Monoclinic Sn2TeO5 from first principles

This crystal was derived from Pb2TeO5 (C2/c) by replacing Pb by Sn.

Method
VASP relaxed the cell in PBEsol, with PBE PAW potentials (O, Sn_d, Te), a 520 eV cutoff, Gaussian smearing of 0.02 eV. That geometry also served for the hybrid HSE06@PBE (GPAW). A copy was also relaxed with the machine-learned potential SevenNet-0.

Computing times, on virtual CPUs of a shared server
Method | k-points | One run
PBEsol (VASP) | 5×5×4 | not given
LAK (VASP) | 5×5×4 | not given
HSE06@PBE (GPAW) | 3×3×2 | 4.9 min on 6 CPUs
SevenNet-0 | n/a | under 1 s on 1 CPU
One run is the wall time to compute the 16-atom cell from scratch, at fixed geometry with those k-points, plus any analysis of its bands, orbitals and charges, which differs between methods.

A machine-learned potential finds that this structure, once disturbed, distorts and gains at least 12 meV per atom. Spin-orbit coupling is left out of the properties listed below, though the crystal holds Te. In PBEsol, the conduction edge lies off the points of symmetry and was only roughly located, which at times puts the electron mass 10% or more off.

Structure
The crystal is monoclinic (C2/c). Its primitive cell in extended XYZ format, in Å:
16
Lattice="6.6401 -2.7663 -0.0511 6.6401 2.7663 -0.0511 -4.3037 0 6.2272" pbc="T T T"
O 2.019 1.092 5.289
O 4.805 1.092 3.95
O 6.957 -1.092 0.836
O 4.171 -1.092 2.175
O 7.38 0.778 5.32
O -0.555 0.778 3.919
O 1.597 -0.778 0.805
O 9.532 -0.778 2.206
O 5.564 2.072 1.506
O 3.412 -2.072 4.619
Te 0 0 0
Te -2.152 0 3.114
Sn 0.207 0.064 6.049
Sn 6.617 0.064 3.189
Sn 8.769 -0.064 0.076
Sn 2.359 -0.064 2.936

Stability
At 0 K, SevenNet-0 finds a vibration that is very soft or unstable.

Properties
Band gap (eV): PBEsol gives 1.17, HSE06@PBE gives 1.99
Formation energy (eV/atom): PBEsol gives −1.191, SevenNet-0 gives −1.167
Volume per atom (Å³): PBEsol gives 14.22, SevenNet-0 gives 14.99
Harmonic-mean electron mass (m_e): PBEsol gives 0.423

In PBEsol the gap is indirect; the valence edge is mainly O p and Sn s; the conduction edge is mainly O p and Te s. In Quantum ESPRESSO, PBEsol gives a formation energy of −1.094 eV/atom.